Monoclinic Y4GeBiTe2 from first principles

This crystal was derived from Sc4GeBiTe2 (P2/m) by replacing Sc by Y.

How was it computed?
r2SCAN: meta-GGA DFT, gave the structure
PBEsol: plane-wave DFT, relaxed for itself
PET-MAD-S 1.6: machine-learned potential, relaxed for itself

Computing times, on virtual CPUs of a shared AMD EPYC server
Method | k-points | One run
r2SCAN | 6×10×6 | 3.2 min on 1 CPU
PBEsol | 6×10×6 | 1.7 min on 1 CPU
r2SCAN+SOC | 6×10×6 | 97 s on 6 CPUs
HSE06 | 5×8×5 | 45 s on 8 CPUs
PET-MAD-S 1.6 | n/a | under 1 s on 1 CPU
One run is the wall time to compute the 8-atom cell from scratch, at fixed geometry with those k-points, plus any analysis of its bands, orbitals and charges, which differs between methods.

The density of states is a broadened average over interpolated bands, and can be 20% or more from the value at the Fermi level itself.

What does the calculation predict?
Property | Method and value
Formation energy (eV/atom) | r2SCAN gives −1.417, PBEsol gives −1.235, PET-MAD-S 1.6 gives −1.420
Volume per atom (Å³) | r2SCAN gives 29.18, PBEsol gives 27.97, PET-MAD-S 1.6 gives 29.30
Bulk modulus (GPa) | r2SCAN gives 62, PBEsol gives 65, PET-MAD-S 1.6 gives 53
Density of states within 0.4 eV of E_F (states/eV per atom) | r2SCAN gives 0.29, PBEsol gives 0.29
Shear modulus (GPa) | r2SCAN gives 40, PBEsol gives 39, PET-MAD-S 1.6 gives 34
Debye temperature from elasticity (K) | r2SCAN gives 268, PBEsol gives 263, PET-MAD-S 1.6 gives 248

It has no band gap in r2SCAN, and the states at the Fermi level are mainly Y d. It has none in HSE06 either.

What is known of its stability?
At 0 K, PBEsol finds no imaginary vibration at the zone centre.

Where are the atoms?
The crystal is monoclinic (P2/m). Its primitive cell in extended XYZ format, in Å:
8
Lattice="7.5531 0 -0.0011 0 4.3309 0 -2.4902 0 7.1375" pbc="T T T"
Y -0.14 0 5.437
Y 5.203 0 1.7
Y 1.132 2.165 1.621
Y 3.931 2.165 5.515
Ge 0 0 0
Te 3.777 2.165 -0.001
Te 2.531 0 3.568
Bi -1.245 2.165 3.569